BaYbPI (R3m)

BaYbPI was derived from BaYbPBr (R3m; itself made from YbTe by substitution) by replacing Br by I.

The geometry is from PBE (VASP, 450 eV cutoff) under symmetry constraints. Single-point runs followed with the hybrid HSE06 (VASP). Values from the machine-learned potential MACE-MPA-0+D3(BJ) follow a separate relaxation.

Computing times, on virtual CPUs of a shared server
Method | k-points | One run
PBE (VASP) | 7×7×7 | 2.1 min on 1 CPU
HSE06 (VASP) | 4×4×4 | 9.9 min on 4 CPUs
MACE-MPA-0+D3(BJ) | n/a | under 1 s on 1 CPU
One run is the wall time to compute the 4-atom cell from scratch, at fixed geometry with those k-points, plus any analysis of its bands, orbitals and charges, which differs between methods.

Spin-orbit coupling is left out of the properties listed below, though the crystal holds I. The formation energy's elemental references include the I2 molecule and orthorhombic P. PBE: The 4f electrons are frozen in the core as in Yb2+, so there are no 4f levels or moments. HSE06: The 4f electrons are frozen in the core as in Yb2+, so there are no 4f levels or moments. PBE (VASP): With the Yb_2 pseudopotential, volumes can be far from those in all-electron runs with the same functional: YbO's is 5% smaller and YbF2's over 10% smaller, while YbS's is 4% larger.

Property | Method and value
Band gap (eV) | PBE gives 1.46, HSE06 gives 2.14
Formation energy (eV/atom) | PBE gives −1.461, MACE-MPA-0+D3(BJ) gives −1.636
Volume per atom (Å³) | PBE gives 34.90, MACE-MPA-0+D3(BJ) gives 33.23
Bulk modulus (GPa) | MACE-MPA-0+D3(BJ) gives 39
Harmonic-mean electron mass (m_e) | PBE gives 0.475

In PBE the gap is indirect; the conduction edge is mainly Ba d and Yb d.

At 0 K, MACE-MPA-0+D3(BJ) finds no imaginary vibration in a supercell of 16 atoms.

Trigonal, R3m (No. 160, hexagonal axes), with a = 4.509 Å, c = 23.787 Å
P 3a (0, 0, 0.0094)
I 3a (0, 0, 0.4903)
Ba 3a (0, 0, 0.2686)
Yb 3a (0, 0, 0.7317)

Ba has 3 I at 3.72 and 3 P at 3.14 Å; Yb has 3 I at 3.40 and 3 P at 2.92 Å.